SbAs3S2Se4 (Cm)

This crystal was modelled from Sb2SSe2 (R-3m) by replacing 75% of the Sb by As in an ordered pattern.

Method
r2SCAN+D3(BJ): meta-GGA DFT (our DFT code), gave the structure
HSE06+D3(BJ): hybrid DFT (our DFT code), relaxed for itself
rVV10: plane-wave DFT (our DFT code), relaxed for itself

Computing times, on virtual CPUs of a shared AMD EPYC server
Method | k-points | One run
r2SCAN+D3(BJ) (our DFT code) | 6×4×6 | 1.8 min on 1 CPU
rVV10 (our DFT code) | 6×4×6 | 70 s on 1 CPU
r2SCAN+rVV10+SOC (our DFT code) | 6×4×6 | 77 s on 4 CPUs
SCAN0 (VASP) | 3×2×3 | not given
HSE06+D3(BJ) (our DFT code) | 4×3×4 | 80 s on 2 CPUs
One run is the wall time to compute the 10-atom cell from scratch, at fixed geometry with those k-points, plus any analysis of its bands, orbitals and charges, which differs between methods. Semilocal runs correct the energies, forces and stresses of HSE06+D3(BJ) (our DFT code) for a coarse k-mesh, and a single run's time leaves them out.

Spin-orbit coupling is left out of the properties listed below, though the crystal holds Sb. The formation energy's elemental references include the S8 molecule. HSE06+D3(BJ) (our DFT code): In tests on layered crystals, this functional made a layer's own lattice about 1% too small, and put the layers about 3% too close. The HSE06+D3(BJ) k-mesh is coarse, which can put its gap about 0.05 eV off.

Properties
Band gap (eV): r2SCAN+D3(BJ) gives 0.80, HSE06+D3(BJ) gives 0.86, rVV10 gives 0.30
Formation energy (eV/atom): r2SCAN+D3(BJ) gives −0.167, HSE06+D3(BJ) gives −0.166, rVV10 gives −0.184
Volume per atom (Å³): r2SCAN+D3(BJ) gives 24.40, HSE06+D3(BJ) gives 22.38, rVV10 gives 24.37
Bulk modulus (GPa): rVV10 gives 29

In r2SCAN+D3(BJ) the gap is indirect; the valence edge is mainly Se p and S p. SCAN0 typically makes a semiconductor's gap 0.7 eV too wide. The hybrid SCAN0 in the program VASP disagrees on the band gap, giving 1.74 eV.

Stability
At 0 K, r2SCAN+D3(BJ) finds no imaginary vibration at the zone centre, though the machine-learned potential PET-OMat-S+D3(BJ) finds a vibration that is very soft or unstable.

Structure
The crystal is monoclinic (Cm). Its primitive cell in POSCAR format:
SbAs3S2Se4
1.0
-3.7507 0 0
0 -6.8687 -0.0781
1.8754 1.2514 9.4845
S Se As Sb
2 4 3 1
Direct
0.0045 0.9709 0.0089
0.498 0.5383 0.996
0.3209 0.0875 0.6418
0.8356 0.5982 0.6711
0.1733 0.3904 0.3465
0.6634 0.9166 0.3267
0.0791 0.7371 0.1583
0.6052 0.2125 0.2104
0.4204 0.7701 0.8408
0.8996 0.2784 0.7993